Relaxed structures: GeTe

Shear strain was applied to GeTe between [11-20] and [1-100]. The strain is the decrease of the right angle between them, in hundredths of a radian. Only the atoms relaxed in the strained cells.

GeTe (R3m), relaxed in AM05 (VASP):
{"group": "R3m", "cell": {"a": 4.169, "c": 10.531}, "sites": [["Ge", "3a", 0, 0, 0.9943], ["Te", "3a", 0, 0, 0.4691]]}

GeTe (R3m), relaxed in optPBE-vdW (VASP):
{"group": "R3m", "cell": {"a": 4.252, "c": 11.173}, "sites": [["Ge", "3a", 0, 0, 0.9992], ["Te", "3a", 0, 0, 0.4642]]}

GeTe (R3m), relaxed in rSCAN (VASP):
{"group": "R3m", "cell": {"a": 4.192, "c": 11.103}, "sites": [["Ge", "3a", 0, 0, 0.9998], ["Te", "3a", 0, 0, 0.5368]]}

GeTe (R3m), relaxed in LDA (CP2K):
{"group": "R3m", "cell": {"a": 4.143, "c": 10.529}, "sites": [["Ge", "3a", 0, 0, 0.0045], ["Te", "3a", 0, 0, 0.5321]]}

GeTe (R3m), +1.8% shear strain between [11-20] and [1-100], relaxed in r2SCAN (our DFT code):
2
Lattice="2.0827 -1.1899 3.6911 0.0218 2.4175 3.6911 -2.1045 -1.2276 3.6911" pbc="T T T"
Te 0.005 0.001 5.942
Ge 2.099 1.227 7.382

GeTe (R3m), +1.8% shear strain between [11-20] and [1-100], relaxed in PBEsol (our DFT code):
2
Lattice="2.0704 -1.1829 3.4971 0.0216 2.4032 3.4971 -2.092 -1.2203 3.4971" pbc="T T T"
Ge -0.005 0 0.062
Te 0.005 0 5.568

GeTe (R3m), +1.8% shear strain between [11-20] and [1-100], relaxed in AM05 (VASP):
2
Lattice="2.0737 -1.1847 3.5107 0.0217 2.407 3.5107 -2.0953 -1.2223 3.5107" pbc="T T T"
Ge -0.004 0 0.06
Te 0.004 0 5.592

GeTe (R3m), +1.8% shear strain between [11-20] and [1-100], relaxed in optPBE-vdW (VASP):
2
Lattice="2.1153 -1.2085 3.7258 0.0221 2.4553 3.7258 -2.1374 -1.2468 3.7258" pbc="T T T"
Ge -0.003 0 0.009
Te 0.003 0 5.989

GeTe (R3m), +1.8% shear strain between [11-20] and [1-100], relaxed in LDA (CP2K):
2
Lattice="2.0605 -1.1772 3.51 0.0215 2.3917 3.51 -2.082 -1.2145 3.51" pbc="T T T"
Ge -0.002 0 0.048
Te 0.002 0 5.602

GeTe (R3m), +3.6% shear strain between [11-20] and [1-100], relaxed in r2SCAN (our DFT code):
2
Lattice="2.0719 -1.1711 3.6911 0.0435 2.4175 3.6911 -2.1154 -1.2464 3.6911" pbc="T T T"
Ge 2.065 -1.17 3.688
Te 0.007 -0.001 5.945

GeTe (R3m), +3.6% shear strain between [11-20] and [1-100], relaxed in PBEsol (our DFT code):
2
Lattice="2.0596 -1.1641 3.4971 0.0433 2.4032 3.4971 -2.1029 -1.2391 3.4971" pbc="T T T"
Ge -0.01 -0.002 0.061
Te 0.01 0.002 5.568

GeTe (R3m), +3.6% shear strain between [11-20] and [1-100], relaxed in AM05 (VASP):
2
Lattice="2.0628 -1.166 3.5107 0.0433 2.407 3.5107 -2.1062 -1.241 3.5107" pbc="T T T"
Ge -0.012 -0.004 0.058
Te 0.012 0.004 5.594

GeTe (R3m), +3.6% shear strain between [11-20] and [1-100], relaxed in optPBE-vdW (VASP):
2
Lattice="2.1042 -1.1894 3.7258 0.0442 2.4553 3.7258 -2.1484 -1.2659 3.7258" pbc="T T T"
Ge 2.095 -1.19 3.734
Te 0.009 0 5.989

GeTe (R3m), +3.6% shear strain between [11-20] and [1-100], relaxed in rSCAN (VASP):
2
Lattice="2.0746 -1.1726 3.6994 0.0436 2.4207 3.6994 -2.1182 -1.2481 3.6994" pbc="T T T"
Ge 2.068 -1.172 3.697
Te 0.007 0 5.957

GeTe (R3m), +3.6% shear strain between [11-20] and [1-100], relaxed in LDA (CP2K):
2
Lattice="2.0497 -1.1586 3.51 0.043 2.3917 3.51 -2.0928 -1.2331 3.51" pbc="T T T"
Ge -0.007 -0.001 0.046
Te 0.007 0.001 5.604

GeTe (R3m), +5.4% shear strain between [11-20] and [1-100], relaxed in r2SCAN (our DFT code):
2
Lattice="2.061 -1.1522 3.6911 0.0653 2.4175 3.6911 -2.1262 -1.2653 3.6911" pbc="T T T"
Ge 2.051 -1.15 3.688
Te 0.01 -0.002 5.946

GeTe (R3m), +5.4% shear strain between [11-20] and [1-100], relaxed in PBEsol (our DFT code):
2
Lattice="2.0488 -1.1454 3.4971 0.0649 2.4032 3.4971 -2.1137 -1.2578 3.4971" pbc="T T T"
Ge -0.018 -0.006 0.061
Te 0.018 0.006 5.569

GeTe (R3m), +5.4% shear strain between [11-20] and [1-100], relaxed in AM05 (VASP):
2
Lattice="2.052 -1.1472 3.5107 0.065 2.407 3.5107 -2.117 -1.2598 3.5107" pbc="T T T"
Ge -0.022 -0.008 0.058
Te 0.022 0.008 5.594

GeTe (R3m), +5.4% shear strain between [11-20] and [1-100], relaxed in optPBE-vdW (VASP):
2
Lattice="2.0932 -1.1702 3.7258 0.0663 2.4553 3.7258 -2.1595 -1.285 3.7258" pbc="T T T"
Ge 2.08 -1.17 3.734
Te 0.013 0 5.99

GeTe (R3m), +5.4% shear strain between [11-20] and [1-100], relaxed in LDA (CP2K):
2
Lattice="2.039 -1.1399 3.51 0.0646 2.3917 3.51 -2.1035 -1.2518 3.51" pbc="T T T"
Ge -0.013 -0.003 0.046
Te 0.013 0.003 5.604
